Computed properties of AgNi2Al (F-43m)

AgNi2Al was derived from AgCu2Al (F-43m; itself made from Cu3Al by substitution) by replacing Cu by Ni.

How was it computed?
Quantum ESPRESSO relaxed the cell in PBEsol, with GBRV 1.5 ultrasoft PBEsol pseudopotentials, cutoffs of 50 Ry for the orbitals and 400 Ry for the density, and Gaussian smearing of 0.1 eV. A copy was also relaxed with the machine-learned potential SevenNet-0 and PBE (VASP).

Computing times, on virtual CPUs of a shared server
Method | k-points | One run
PBEsol (Quantum ESPRESSO) | 10×10×10 | 1.7 min on 1 CPU
PBE (VASP) | 10×10×10 | not given
r2SCAN (VASP) | 10×10×10 | not given
SevenNet-0 | n/a | under 1 s on 1 CPU
One run is the wall time to compute the 4-atom cell from scratch, at fixed geometry with those k-points, plus any analysis of its bands, orbitals and charges, which differs between methods.

A machine-learned potential finds that this structure, once disturbed, distorts and gains at least 52 meV per atom. The density of states is a broadened average over interpolated bands, and can be 20% or more from the value at the Fermi level itself. The properties listed below are for a state with no moment on Ni. The Fermi velocity is from interpolated bands, which at times puts it 10 to 20% too low.

What does the calculation predict?
Method | Formation energy (eV/atom) | Volume per atom (Å³) | Density of states at E_F (states/eV per atom) | Mean Fermi velocity (10⁵ m/s)
PBEsol | −0.127 | 12.69 | 0.57 | 5.7
SevenNet-0 | −0.119 | 13.16 | n/a | n/a
PBE | −0.128 | 13.23 | 0.59 | 5.5

It has no band gap in PBEsol, and the states at the Fermi level are mainly Ni d.

What is known of its stability?
At 0 K, SevenNet-0 finds it unstable against strain.

Where are the atoms?
{"space_group": "F-43m (No. 216)", "abc_angstrom": [5.878, 5.878, 5.878], "angles": [90, 90, 90], "sites": [["Al", "4a", 0, 0, 0], ["Ni", "4b", 0, 0, 0.5], ["Ni", "4d", 0.25, 0.25, 0.75], ["Ag", "4c", 0.25, 0.25, 0.25]]}